Cubic RuAgP from first principles

This crystal was derived from RuPtP (F-43m) by replacing Pt by Ag.

How was it computed?
The geometry is from r2SCAN (VASP, 500 eV cutoff) under symmetry constraints. Single-point runs followed with the hybrid HSE06 (VASP) and RPA@r2SCAN (VASP). Values from PBEsol (GPAW) follow a separate relaxation.

Computing times, on virtual CPUs of a shared Intel Xeon server
Method | k-points | One run
r2SCAN (VASP) | 12×12×12 | not given
r2SCAN (GPAW) | 12×12×12 | 1.9 min on 2 CPUs
PBEsol (GPAW) | 12×12×12 | 81 s on 2 CPUs
SCAN (GPAW) | 12×12×12 | 2.3 min on 2 CPUs
MS1 (VASP) | 12×12×12 | not given
HSE06 (VASP) | 10×10×10 | not given
RPA@r2SCAN (VASP) | n/a | not given
PBEsol+DMFT (w2dynamics) | 18×18×18 | not given
One run is the wall time to compute the 3-atom cell from scratch, at fixed geometry with those k-points, plus any analysis of its bands, orbitals and charges, which differs between methods. HSE06 (VASP) takes its exact exchange from every second k-point along each axis. The RPA's time for a cell covers about twenty starts of its program, on the primitive cell and several k-meshes, which count as one run. DMFT's k-points and times are for primitive cells, which can have fewer atoms, and one run covers its bands and all the iterations of its loop.

The formation energy's elemental references include orthorhombic P. The RPA's numerical error is about 5 meV per atom in a crystal with a clear gap and 15 in one without, or at times three times that, so it doesn't resolve smaller differences. The Fermi velocity is from interpolated bands, which at times puts it 10 to 20% too low. HSE06 tends to make a metal's bands too wide and its moments too large, so a GGA is often nearer to measurement. The density of states is a broadened average over interpolated bands, and can be 20% or more from the value at the Fermi level itself.

What does the calculation predict?
Property | Method and value
Formation energy (eV/atom) | r2SCAN gives 0.070, PBEsol gives 0.045, RPA@r2SCAN gives 0.170
Volume per atom (Å³) | r2SCAN gives 15.41, PBEsol gives 15.11
Bulk modulus (GPa) | r2SCAN gives 173, PBEsol gives 186
Density of states at E_F (states/eV per atom) | r2SCAN gives 0.52, HSE06 gives 0.41, PBEsol gives 0.53
Shear modulus (GPa) | r2SCAN gives 41, PBEsol gives 47
Debye temperature from elasticity (K) | r2SCAN gives 296, PBEsol gives 316
Highest phonon at Γ (cm⁻¹) | PBEsol gives 314
Mean Fermi velocity (10⁵ m/s) | r2SCAN gives 6.0, HSE06 gives 7.4, PBEsol gives 5.7

It has no band gap in r2SCAN, and the states at the Fermi level are mainly Ru d. It has none in HSE06 either. Dynamical mean-field theory (PBEsol+DMFT in w2dynamics; U = 4.7 eV and J = 0.62 eV on Ru d; a static U of 2 eV on P p) describes the paramagnet at 600 K. Such results depend on U and J, and some true Mott insulators stay metals. The paramagnet is a Fermi liquid. It has a mass enhancement of 1.1 and no large unscreened d moment.

What is known of its stability?
At 0 K, PBEsol finds no imaginary vibration at the zone centre. In r2SCAN it is unstable against its elements.

Where are the atoms?
The crystal is cubic (F-43m). Its primitive cell in POSCAR format:
RuAgP
1.0
-2.8485 -2.0142 -2.0142
0 -4.0284 0
-2.8485 -2.0142 2.0142
P Ru Ag
1 1 1
Direct
0.75 0.75 0.75
0 0 0
0.5 0.5 0.5